Relaxed structures: HfTi2SnS8

In HfTi2SnS8, every Ti atom was replaced by Zr or Mo. Each began in the structure of HfTi2SnS8, and the atoms and the lattice relaxed within its symmetry.

HfZr2SnS8 (C2/m), held on the lattice of HfTi2SnS8, relaxed in PBE (VASP):
{"group": "C2/m", "cell": {"a": 12.457, "b": 6.992, "c": 7.442, "beta": 125.13}, "sites": [["Hf", "2b", 0, 0.5, 0], ["S", "4i", 0.247, 0, 0.2466], ["S", "4i", 0.248, 0.5, 0.2456], ["S", "8j", 0.0013, 0.2466, 0.2467], ["Sn", "2d", 0, 0.5, 0.5], ["Zr", "4e", 0.25, 0.25, 0]]}
